Relaxed structures: Cr

Films of Cr with (111) faces were cut to different thicknesses. Each has the bulk's composition, and bare surfaces. The in-plane lattice was held at the bulk's, and all atoms relaxed.

The (111) surface of Cr (Pm-3n), 4.2 Å film, spin-polarized, relaxed in r2SCAN (doubtful):
13
Lattice="6.3771 0 0 -3.1885 5.5227 0 0 0 16.887" pbc="T T F"
Cr 0 3.682 6.447
Cr 4.591 0.588 6.815
Cr 1.402 1.253 6.815
Cr 3.573 3.682 6.815
Cr 0 0 8.444
Cr 3.189 1.841 8.443
Cr -0.758 2.369 8.444
Cr 1.516 3.682 8.444
Cr -0.758 4.994 8.444
Cr 4.591 0.588 10.072
Cr 1.402 1.253 10.072
Cr 3.573 3.682 10.072
Cr 0 3.682 10.44

The (111) surface of Cr (Pm-3n), 4.2 Å film, spin-polarized, relaxed in PBEsol (doubtful):
13
Lattice="6.3475 0 0 -3.1737 5.4971 0 0 0 16.887" pbc="T T F"
Cr 0 3.665 6.787
Cr 4.511 0.484 7.081
Cr 1.338 1.349 7.081
Cr 3.673 3.664 7.081
Cr 0 0 8.443
Cr 3.174 1.832 8.444
Cr -0.73 2.4 8.444
Cr 1.461 3.665 8.444
Cr -0.73 4.93 8.444
Cr 4.512 0.484 9.806
Cr 1.337 1.348 9.806
Cr 3.673 3.665 9.806
Cr 0 3.665 10.1

The (111) surface of Cr (Pm-3n), 5.5 Å film, relaxed in r2SCAN (doubtful):
17
Lattice="6.3771 0 0 -3.1885 5.5227 0 0 0 18.1827" pbc="T T F"
Cr 0 3.682 6.763
Cr 4.809 0.48 7.245
Cr 1.2 1.118 7.245
Cr 3.557 3.924 7.245
Cr 3.189 1.841 7.912
Cr -0.702 2.283 8.337
Cr 1.562 3.773 8.337
Cr -0.86 4.989 8.337
Cr 0 0 9.091
Cr 4.049 0.533 9.846
Cr 1.626 1.75 9.846
Cr 3.891 3.24 9.846
Cr 0 3.682 10.27
Cr -0.368 1.598 10.937
Cr 1.989 4.405 10.937
Cr -1.62 5.043 10.937
Cr 3.189 1.841 11.42

The (111) surface of Cr (Pm-3n), 5.5 Å film, relaxed in PBEsol:
17
Lattice="6.3475 0 0 -3.1737 5.4971 0 0 0 18.1827" pbc="T T F"
Cr 0 3.665 6.78
Cr 4.793 0.401 7.279
Cr 1.125 1.146 7.279
Cr 3.604 3.95 7.279
Cr 3.174 1.832 7.882
Cr -0.718 2.29 8.353
Cr 1.549 3.73 8.353
Cr -0.831 4.974 8.353
Cr 0 0 9.091
Cr 4.005 0.524 9.83
Cr 1.625 1.767 9.83
Cr 3.892 3.207 9.83
Cr 0 3.665 10.301
Cr -0.43 1.547 10.903
Cr 2.049 4.351 10.903
Cr -1.619 5.096 10.903
Cr 3.174 1.832 11.402

The (111) surface of Cr (Pm-3n), 6.8 Å film, relaxed in r2SCAN (doubtful):
21
Lattice="6.3771 0 0 -3.1885 5.5227 0 0 0 19.4784" pbc="T T F"
Cr 0 3.682 6.777
Cr 4.833 0.402 7.241
Cr 1.12 1.136 7.241
Cr 3.612 3.985 7.241
Cr 3.189 1.841 7.865
Cr -0.712 2.305 8.386
Cr 1.549 3.754 8.386
Cr -0.836 4.987 8.386
Cr 0 0 9.089
Cr 3.985 0.462 9.739
Cr 1.596 1.841 9.739
Cr 3.985 3.22 9.739
Cr 0 3.682 10.389
Cr -0.712 1.377 11.092
Cr 2.352 4.217 11.092
Cr -1.64 5.451 11.092
Cr 3.189 1.841 11.613
Cr 1.12 2.546 12.237
Cr -1.544 3.28 12.237
Cr 0.424 5.22 12.237
Cr 0 0 12.701

The (111) surface of Cr (Pm-3n), 6.8 Å film, relaxed in PBEsol:
21
Lattice="6.3475 0 0 -3.1737 5.4971 0 0 0 19.4784" pbc="T T F"
Cr 0 3.665 6.78
Cr 4.813 0.315 7.272
Cr 1.04 1.171 7.272
Cr 3.668 4.011 7.272
Cr 3.174 1.832 7.829
Cr -0.72 2.294 8.39
Cr 1.547 3.727 8.39
Cr -0.827 4.974 8.39
Cr 0 0 9.131
Cr 3.964 0.464 9.739
Cr 1.593 1.832 9.739
Cr 3.964 3.201 9.739
Cr 0 3.665 10.348
Cr -0.72 1.371 11.088
Cr 2.346 4.188 11.088
Cr -1.626 5.435 11.088
Cr 3.174 1.832 11.649
Cr 1.04 2.493 12.206
Cr -1.535 3.35 12.206
Cr 0.494 5.151 12.206
Cr 0 0 12.698
